Relaxed structures: Ni8In3Bi

In Ni8In3Bi, every Ni atom was replaced by Pd or Au. Each began in the structure of Ni8In3Bi, and the atoms and the lattice relaxed within its symmetry.

Ni8In3Bi (P-6m2), unstable to distortion according to a learned potential, relaxed in r2SCAN (VASP):
{"group": "P-6m2", "cell": {"a": 4.299, "c": 10.497}, "sites": [["Bi", "1e", "2/3", "1/3", 0], ["In", "1f", "2/3", "1/3", 0.5], ["In", "2h", "1/3", "2/3", 0.2556], ["Ni", "1c", "1/3", "2/3", 0], ["Ni", "1d", "1/3", "2/3", 0.5], ["Ni", "2g", 0, 0, 0.1322], ["Ni", "2g", 0, 0, 0.3774], ["Ni", "2i", "2/3", "1/3", 0.2512]]}

Ni8In3Bi (P-6m2), unstable to distortion according to a learned potential, relaxed in vdW-DF-C09 (SIESTA):
{"group": "P-6m2", "cell": {"a": 4.306, "c": 10.492}, "sites": [["Bi", "1e", "2/3", "1/3", 0], ["In", "1f", "2/3", "1/3", 0.5], ["In", "2h", "1/3", "2/3", 0.2542], ["Ni", "1c", "1/3", "2/3", 0], ["Ni", "1d", "1/3", "2/3", 0.5], ["Ni", "2g", 0, 0, 0.1318], ["Ni", "2g", 0, 0, 0.3769], ["Ni", "2i", "2/3", "1/3", 0.2527]]}

Pd8In3Bi (P-6m2), unstable to distortion according to a learned potential, relaxed in vdW-DF-C09 (SIESTA):
{"group": "P-6m2", "cell": {"a": 4.58, "c": 11.235}, "sites": [["Bi", "1e", "2/3", "1/3", 0], ["In", "1f", "2/3", "1/3", 0.5], ["In", "2h", "1/3", "2/3", 0.2529], ["Pd", "1c", "1/3", "2/3", 0], ["Pd", "1d", "1/3", "2/3", 0.5], ["Pd", "2g", 0, 0, 0.1302], ["Pd", "2g", 0, 0, 0.377], ["Pd", "2i", "2/3", "1/3", 0.2559]]}

Au8In3Bi (P-6m2), unstable to distortion according to a learned potential, relaxed in r2SCAN (VASP):
{"group": "P-6m2", "cell": {"a": 4.884, "c": 11.625}, "sites": [["Au", "1c", "1/3", "2/3", 0], ["Au", "1d", "1/3", "2/3", 0.5], ["Au", "2g", 0, 0, 0.1342], ["Au", "2g", 0, 0, 0.3785], ["Au", "2i", "2/3", "1/3", 0.2597], ["Bi", "1e", "2/3", "1/3", 0], ["In", "1f", "2/3", "1/3", 0.5], ["In", "2h", "1/3", "2/3", 0.2504]]}

Au8In3Bi (P-6m2), unstable to distortion according to a learned potential, relaxed in vdW-DF-C09 (SIESTA):
{"group": "P-6m2", "cell": {"a": 4.854, "c": 11.572}, "sites": [["Au", "1c", "1/3", "2/3", 0], ["Au", "1d", "1/3", "2/3", 0.5], ["Au", "2g", 0, 0, 0.1298], ["Au", "2g", 0, 0, 0.3768], ["Au", "2i", "2/3", "1/3", 0.2588], ["Bi", "1e", "2/3", "1/3", 0], ["In", "1f", "2/3", "1/3", 0.5], ["In", "2h", "1/3", "2/3", 0.25]]}

Pd8In3Bi (P-6m2), held on the lattice of Ni8In3Bi, relaxed in PBE (Quantum ESPRESSO):
{"group": "P-6m2", "cell": {"a": 4.353, "c": 10.63}, "sites": [["Bi", "1e", "2/3", "1/3", 0], ["In", "1f", "2/3", "1/3", 0.5], ["In", "2h", "1/3", "2/3", 0.2536], ["Pd", "1c", "1/3", "2/3", 0], ["Pd", "1d", "1/3", "2/3", 0.5], ["Pd", "2g", 0, 0, 0.1279], ["Pd", "2g", 0, 0, 0.3763], ["Pd", "2i", "2/3", "1/3", 0.2534]]}

Pd8In3Bi (P-6m2), held on the lattice of Ni8In3Bi, relaxed in vdW-DF-C09 (SIESTA):
{"group": "P-6m2", "cell": {"a": 4.306, "c": 10.492}, "sites": [["Bi", "1e", "2/3", "1/3", 0], ["In", "1f", "2/3", "1/3", 0.5], ["In", "2h", "1/3", "2/3", 0.2531], ["Pd", "1c", "1/3", "2/3", 0], ["Pd", "1d", "1/3", "2/3", 0.5], ["Pd", "2g", 0, 0, 0.1281], ["Pd", "2g", 0, 0, 0.3764], ["Pd", "2i", "2/3", "1/3", 0.2539]]}
